Relaxed structures: CsCl

One point defect at a time was put into strained CsCl: Cl vacancy; Cs vacancy. The perfect cell has 32 atoms. Its lattice was held, and the atoms relaxed.

CsCl (Cmmm), under -3% of biaxial strain in the (110) plane, relaxed in LDA (GPAW):
{"group": "Cmmm", "cell": {"a": 5.453, "b": 5.72, "c": 3.856}, "sites": [["Cl", "2c", 0, 0.5, 0.5], ["Cs", "2a", 0, 0, 0]]}

A neutral Cl vacancy in CsCl (Cmmm), under -3% of biaxial strain in the (110) plane, 32-atom cell, spin-polarized, relaxed in LDA (GPAW):
{"group": "Immm", "cell": {"a": 10.906, "b": 11.44, "c": 15.423}, "sites": [["Cl", "2b", 0, 0.5, 0.5], ["Cl", "2c", 0, 0, 0.5], ["Cl", "2d", 0, 0.5, 0], ["Cl", "4i", 0, 0, 0.2492], ["Cl", "4j", 0, 0.5, 0.2511], ["Cl", "8k", 0.25, 0.25, 0.25], ["Cl", "8n", 0.2495, 0.2499, 0], ["Cs", "8l", 0, 0.2503, 0.3751], ["Cs", "8l", 0, 0.2515, 0.1255], ["Cs", "8m", 0.2482, 0, 0.124], ["Cs", "8m", 0.2499, 0, 0.3746]]}

A neutral Cs vacancy in CsCl (Cmmm), under -3% of biaxial strain in the (110) plane, 32-atom cell, relaxed in LDA (GPAW):
{"group": "Immm", "cell": {"a": 10.906, "b": 11.44, "c": 15.423}, "sites": [["Cl", "8l", 0, 0.2493, 0.3763], ["Cl", "8l", 0, 0.2581, 0.1287], ["Cl", "8m", 0.2459, 0.5, 0.3738], ["Cl", "8m", 0.2482, 0, 0.3746], ["Cs", "2b", 0, 0.5, 0.5], ["Cs", "2c", 0, 0, 0.5], ["Cs", "2d", 0, 0.5, 0], ["Cs", "4i", 0, 0, 0.2383], ["Cs", "4j", 0, 0.5, 0.2504], ["Cs", "8k", 0.25, 0.25, 0.25], ["Cs", "8n", 0.2405, 0.2392, 0]]}
